Rb2YScSeS3 (Pm)

This crystal was modelled from Rb2YScSe4 (P2/m) by replacing 75% of the Se by S in an ordered pattern.

Structure relaxed by HSE06 in our DFT code. Also run on that structure: SCAN (GPAW). Relaxed separately: r2SCAN (our DFT code) and the machine-learned potential SevenNet-0.

Computing times, on virtual CPUs of a shared AMD EPYC server
Method | k-points | One run
HSE06 (our DFT code) | 4×7×4 | 1.9 min on 2 CPUs
r2SCAN (our DFT code) | 4×7×4 | 63 s on 1 CPU
SCAN (GPAW) | 4×7×4 | not given
HSE06+BSE (VASP) | 5×8×4 | not given
SevenNet-0 | n/a | under 1 s on 1 CPU
One run is the wall time to compute the 8-atom cell from scratch, at fixed geometry with those k-points, plus any analysis of its bands, orbitals and charges, which differs between methods. The time of a method with +BSE in its name includes its semilocal bands and screening, but not the run whose gap it borrows.

The formation energy's elemental references include the S8 molecule.

The crystal is monoclinic (Pm). Its primitive cell in POSCAR format:
Rb2YScSeS3
1.0
-2.0081 0 -6.6296
0 4.0028 0
8.0437 0 0.0144
Sc S Se Rb Y
1 3 1 2 1
Direct
0.4945 0 0.4949
0.24 0 0.6822
0.7574 0 0.3108
0.2831 0.5 0.3147
0.7221 0.5 0.6944
0.0072 0 0.0064
0.4934 0.5 0.0011
0.0024 0.5 0.4954

Y has 5 S at 2.74 to 2.76 and 1 Se at 2.85 Å; Sc has 4 S at 2.63 to 2.66 and 2 Se at 2.76 Å.

Property | Method and value
Band gap (eV) | HSE06 gives 2.83, r2SCAN gives 2.21, SCAN gives 2.24
Formation energy (eV/atom) | HSE06 gives −1.961, r2SCAN gives −2.057, SevenNet-0 gives −1.762
Volume per atom (Å³) | HSE06 gives 26.67, r2SCAN gives 26.70, SevenNet-0 gives 27.24
Bulk modulus (GPa) | SevenNet-0 gives 42
Harmonic-mean hole mass (m_e) | r2SCAN gives 0.54
Shear modulus (GPa) | SevenNet-0 gives 23
Debye temperature from elasticity (K) | SevenNet-0 gives 276

In HSE06 the gap is direct. Excitons were added by the Bethe-Salpeter equation (HSE06+BSE, in VASP), on r2SCAN bands moved rigidly to the gap of HSE06. In tests, such excitons' binding energies lay 10 to 90% above those of published calculations. The ions are held still. In a polar crystal their screening weakens the real binding, at times severalfold if it is well under 1 eV. HSE06's gap is often 1 to 3 eV too narrow in a wide-gap crystal, and about 1 eV in a thin film, which puts the excitons too low by as much, and an index up to 15% too high. In HSE06+BSE, the lowest direct exciton's binding energy is 0.40 eV and the lowest bright exciton's energy is 2.43 eV. The binding energy counts from the smallest direct gap, and that exciton is bright.

At 0 K, HSE06 finds no imaginary vibration at the zone centre.